Relaxed structures: WIr5Al4

Films of WIr5Al4 with (110) faces were cut to different thicknesses. Each has the bulk's composition, and bare surfaces. The in-plane lattice was held at the bulk's, and all atoms relaxed.

WIr5Al4 (P4/mmm), relaxed in r2SCAN+D3(BJ)-ATM:
{"group": "P4/mmm", "cell": {"a": 2.916, "c": 15.982}, "sites": [["Al", "2g", 0, 0, 0.213], ["Al", "2g", 0, 0, 0.4044], ["Ir", "1d", 0.5, 0.5, 0.5], ["Ir", "2h", 0.5, 0.5, 0.1161], ["Ir", "2h", 0.5, 0.5, 0.3098], ["W", "1a", 0, 0, 0]]}

The (110) surface of WIr5Al4 (P4/mmm), 4.1 Å film, relaxed in r2SCAN:
20
Lattice="16.0146 0 0 0 4.1324 0 0 0 15.0536" pbc="T T F"
Al 3.458 2.066 6.395
Al 6.493 2.066 6.444
Al 9.522 2.066 6.444
Al 12.557 2.066 6.395
Ir 4.964 0 6.508
Ir 8.007 0 6.502
Ir 11.051 0 6.508
Ir 1.89 0 6.614
Ir 14.124 0 6.614
W 0 2.066 6.721
W 0 0 8.332
Ir 1.89 2.066 8.439
Ir 14.124 2.066 8.439
Ir 4.964 2.066 8.546
Ir 11.051 2.066 8.546
Al 6.493 0 8.61
Al 9.522 0 8.61
Ir 8.007 2.066 8.551
Al 3.458 0 8.659
Al 12.557 0 8.659

The (110) surface of WIr5Al4 (P4/mmm), 4.1 Å film, relaxed in PBEsol:
20
Lattice="16.1424 0 0 0 4.1071 0 0 0 15.0536" pbc="T T F"
Al 3.491 2.054 6.389
Al 6.55 2.054 6.417
Al 9.592 2.054 6.417
Al 12.651 2.054 6.389
Ir 5.016 0 6.522
Ir 8.071 0 6.517
Ir 11.126 0 6.522
Ir 1.901 0 6.631
Ir 14.242 0 6.631
W 0 2.054 6.724
W 0 0 8.329
Ir 1.901 2.054 8.423
Ir 14.242 2.054 8.423
Ir 5.016 2.054 8.532
Ir 8.071 2.054 8.537
Ir 11.126 2.054 8.532
Al 6.55 0 8.637
Al 9.592 0 8.637
Al 3.491 0 8.665
Al 12.651 0 8.665

The (110) surface of WIr5Al4 (P4/mmm), 4.1 Å film, relaxed in r2SCAN+D3(BJ)-ATM:
20
Lattice="15.983 0 0 0 4.1233 0 0 0 15.0536" pbc="T T F"
Al 3.447 2.062 6.392
Al 6.478 2.062 6.443
Al 9.505 2.062 6.443
Al 12.536 2.062 6.392
Ir 4.951 0 6.509
Ir 7.991 0 6.503
Ir 11.032 0 6.509
Ir 1.884 0 6.61
Ir 14.099 0 6.61
W 0 2.062 6.717
W 0 0 8.336
Ir 1.884 2.062 8.443
Ir 14.099 2.062 8.443
Ir 4.951 2.062 8.545
Ir 11.032 2.062 8.545
Al 6.478 0 8.611
Al 9.505 0 8.611
Ir 7.991 2.062 8.551
Al 3.447 0 8.661
Al 12.536 0 8.661

The (110) surface of WIr5Al4 (P4/mmm), 6.2 Å film, relaxed in r2SCAN:
30
Lattice="16.0146 0 0 0 4.1324 0 0 0 17.1072" pbc="T T F"
Al 3.414 2.066 6.315
Al 12.601 2.066 6.315
Al 6.482 2.066 6.352
Al 9.533 2.066 6.352
Ir 4.973 0 6.51
Ir 8.007 0 6.524
Ir 11.042 0 6.51
Ir 1.862 0 6.643
Ir 14.153 0 6.643
W 0 2.066 6.73
W 0 0 8.554
Al 3.481 0 8.554
Al 6.482 0 8.554
Al 9.532 0 8.554
Al 12.534 0 8.554
Ir 1.859 2.066 8.554
Ir 4.948 2.066 8.554
Ir 8.007 2.066 8.554
Ir 11.066 2.066 8.554
Ir 14.156 2.066 8.554
W 0 2.066 10.377
Ir 1.862 0 10.464
Ir 14.153 0 10.464
Ir 4.973 0 10.597
Ir 8.007 0 10.583
Ir 11.042 0 10.597
Al 3.414 2.066 10.792
Al 6.482 2.066 10.755
Al 9.533 2.066 10.755
Al 12.601 2.066 10.792

The (110) surface of WIr5Al4 (P4/mmm), 6.2 Å film, relaxed in PBEsol:
30
Lattice="16.1424 0 0 0 4.1071 0 0 0 17.1072" pbc="T T F"
Al 3.444 2.054 6.322
Al 6.538 2.054 6.345
Al 9.604 2.054 6.345
Al 12.698 2.054 6.322
Ir 5.019 0 6.521
Ir 8.071 0 6.53
Ir 11.124 0 6.521
Ir 1.875 0 6.661
Ir 14.267 0 6.661
W 0 2.054 6.737
W 0 0 8.554
Al 3.51 0 8.554
Al 6.538 0 8.554
Al 9.605 0 8.554
Al 12.632 0 8.554
Ir 1.849 2.054 8.554
Ir 4.99 2.054 8.554
Ir 8.071 2.054 8.554
Ir 11.152 2.054 8.554
Ir 14.293 2.054 8.554
Ir 1.875 0 10.446
Ir 14.267 0 10.446
W 0 2.054 10.37
Ir 5.019 0 10.586
Ir 8.071 0 10.578
Ir 11.124 0 10.586
Al 3.444 2.054 10.786
Al 6.538 2.054 10.762
Al 9.604 2.054 10.762
Al 12.698 2.054 10.786

The (110) surface of WIr5Al4 (P4/mmm), 6.2 Å film, relaxed in r2SCAN+D3(BJ)-ATM:
30
Lattice="15.983 0 0 0 4.1233 0 0 0 17.1072" pbc="T T F"
Al 3.405 2.062 6.315
Al 12.578 2.062 6.315
Al 6.468 2.062 6.355
Al 9.515 2.062 6.355
Ir 4.96 0 6.512
Ir 7.991 0 6.525
Ir 11.023 0 6.512
Ir 1.857 0 6.642
Ir 14.126 0 6.642
W 0 2.062 6.728
W 0 0 8.554
Al 3.472 0 8.554
Al 6.469 0 8.554
Al 9.514 0 8.554
Al 12.511 0 8.554
Ir 1.858 2.062 8.554
Ir 4.939 2.062 8.554
Ir 7.991 2.062 8.554
Ir 11.044 2.062 8.554
Ir 14.125 2.062 8.554
W 0 2.062 10.379
Ir 1.857 0 10.465
Ir 14.126 0 10.465
Ir 4.96 0 10.595
Ir 7.991 0 10.582
Ir 11.023 0 10.595
Al 3.405 2.062 10.792
Al 6.468 2.062 10.752
Al 9.515 2.062 10.752
Al 12.578 2.062 10.792

The (110) surface of WIr5Al4 (P4/mmm), 8.2 Å film, relaxed in r2SCAN:
40
Lattice="16.0146 0 0 0 4.1324 0 0 0 19.1608" pbc="T T F"
Al 3.401 2.066 6.307
Al 6.505 2.066 6.266
Al 9.509 2.066 6.266
Al 12.614 2.066 6.307
Ir 4.981 0 6.475
Ir 8.007 0 6.478
Ir 11.034 0 6.475
Ir 1.836 0 6.659
Ir 14.178 0 6.659
W 0 2.066 6.837
Al 3.501 0 8.492
Al 6.501 0 8.491
Al 9.513 0 8.491
Al 12.513 0 8.492
W 0 0 8.591
Ir 1.912 2.066 8.598
Ir 4.988 2.066 8.552
Ir 8.007 2.066 8.557
Ir 11.027 2.066 8.552
Ir 14.102 2.066 8.598
Ir 1.912 0 10.563
Ir 4.988 0 10.609
Ir 8.007 0 10.604
Ir 11.027 0 10.609
Ir 14.102 0 10.563
W 0 2.066 10.57
Al 3.501 2.066 10.669
Al 6.501 2.066 10.669
Al 9.513 2.066 10.669
Al 12.513 2.066 10.669
W 0 0 12.323
Ir 1.836 2.066 12.502
Ir 14.178 2.066 12.502
Ir 4.981 2.066 12.686
Ir 8.007 2.066 12.683
Ir 11.034 2.066 12.686
Al 3.401 0 12.853
Al 6.505 0 12.895
Al 9.509 0 12.895
Al 12.614 0 12.853

The (110) surface of WIr5Al4 (P4/mmm), 8.2 Å film, relaxed in PBEsol:
40
Lattice="16.1424 0 0 0 4.1071 0 0 0 19.1608" pbc="T T F"
Al 3.431 2.054 6.318
Al 6.559 2.054 6.26
Al 9.584 2.054 6.26
Al 12.711 2.054 6.318
Ir 5.03 0 6.492
Ir 8.071 0 6.491
Ir 11.112 0 6.492
Ir 1.849 0 6.679
Ir 14.293 0 6.679
W 0 2.054 6.843
Al 3.526 0 8.5
Al 6.554 0 8.502
Al 9.589 0 8.502
Al 12.617 0 8.5
W 0 0 8.591
Ir 1.903 2.054 8.603
Ir 5.024 2.054 8.554
Ir 8.071 2.054 8.557
Ir 11.119 2.054 8.554
Ir 14.239 2.054 8.603
Ir 1.903 0 10.557
Ir 5.024 0 10.606
Ir 8.071 0 10.604
Ir 11.119 0 10.606
Ir 14.239 0 10.557
W 0 2.054 10.57
Al 3.526 2.054 10.66
Al 6.554 2.054 10.658
Al 9.589 2.054 10.658
Al 12.617 2.054 10.66
W 0 0 12.317
Ir 1.849 2.054 12.482
Ir 14.293 2.054 12.482
Ir 5.03 2.054 12.669
Ir 8.071 2.054 12.67
Ir 11.112 2.054 12.669
Al 3.431 0 12.842
Al 12.711 0 12.842
Al 6.559 0 12.9
Al 9.584 0 12.9

The (110) surface of WIr5Al4 (P4/mmm), 8.2 Å film, relaxed in r2SCAN+D3(BJ)-ATM:
40
Lattice="15.983 0 0 0 4.1233 0 0 0 19.1608" pbc="T T F"
Al 3.392 2.062 6.311
Al 6.49 2.062 6.273
Al 9.492 2.062 6.273
Al 12.591 2.062 6.311
Ir 4.969 0 6.48
Ir 7.991 0 6.482
Ir 11.014 0 6.48
Ir 1.834 0 6.661
Ir 14.149 0 6.661
W 0 2.062 6.835
Al 3.493 0 8.496
Al 6.488 0 8.495
Al 9.495 0 8.495
Al 12.49 0 8.496
W 0 0 8.594
Ir 1.909 2.062 8.599
Ir 4.978 2.062 8.553
Ir 7.991 2.062 8.559
Ir 11.005 2.062 8.553
Ir 14.074 2.062 8.599
Ir 1.909 0 10.561
Ir 4.978 0 10.608
Ir 7.991 0 10.602
Ir 11.005 0 10.608
Ir 14.074 0 10.561
W 0 2.062 10.567
Al 3.493 2.062 10.665
Al 6.488 2.062 10.666
Al 9.495 2.062 10.666
Al 12.49 2.062 10.665
W 0 0 12.326
Ir 1.834 2.062 12.5
Ir 14.149 2.062 12.5
Ir 4.969 2.062 12.681
Ir 7.991 2.062 12.678
Ir 11.014 2.062 12.681
Al 3.392 0 12.85
Al 12.591 0 12.85
Al 6.49 0 12.888
Al 9.492 0 12.888
